Monoclinic KInP2O7 from first principles

KInP2O7 was derived from KInP2S7 (C2) by replacing S by O.

PBEsol: plane-wave DFT (VASP), gave the structure
HSE06@PBE: hybrid DFT (GPAW), at the PBEsol geometry
MACE-MPA-0: machine-learned potential, relaxed for itself

Computing times, on virtual CPUs of a shared server
Method | k-points | One run
PBEsol (VASP) | 5×5×5 | not given
r2SCAN (GPAW) | 5×5×5 | 7.1 min on 6 CPUs
HSE06@PBE (GPAW) | 3×3×3 | 3 min on 4 CPUs
MACE-MPA-0 | n/a | under 1 s on 1 CPU
One run is the wall time to compute the 11-atom cell from scratch, at fixed geometry with those k-points, plus any analysis of its bands, orbitals and charges, which differs between methods.

The cell's proportions changed by 36% as it relaxed. The formation energy's elemental references include orthorhombic P.

data_KInP2O7
_symmetry_space_group_name_H-M 'C2'
_symmetry_Int_Tables_number 5
_cell_length_a 7.299
_cell_length_b 8.844
_cell_length_c 5.534
_cell_angle_alpha 90
_cell_angle_beta 97.75
_cell_angle_gamma 90
loop_
_atom_site_label
_atom_site_fract_x
_atom_site_fract_y
_atom_site_fract_z
P1 0.3155 0.6684 0.076
O1 0 0.0894 0
O2 0.1296 0.3234 0.8149
O3 0.2545 0.058 0.7418
O4 0.3317 0.1715 0.1505
K1 0 0.8553 0.5
In1 0 0.4943 0

K has 4 O at 2.69 to 2.79 Å; In has 6 O at 2.12 to 2.22 Å; P has 4 O at 1.53 to 1.62 Å.

Property | Method and value
Band gap (eV) | PBEsol gives 3.96, HSE06@PBE gives 5.76
Formation energy (eV/atom) | PBEsol gives −2.200, MACE-MPA-0 gives −2.293
Volume per atom (Å³) | PBEsol gives 16.09, MACE-MPA-0 gives 16.82
Bulk modulus (GPa) | MACE-MPA-0 gives 26
Harmonic-mean electron mass (m_e) | PBEsol gives 0.596

In PBEsol the gap is nearly direct; the valence edge is mainly O p; the conduction edge is mainly In s and O s.

At 0 K, MACE-MPA-0 finds no imaginary vibration at the zone centre.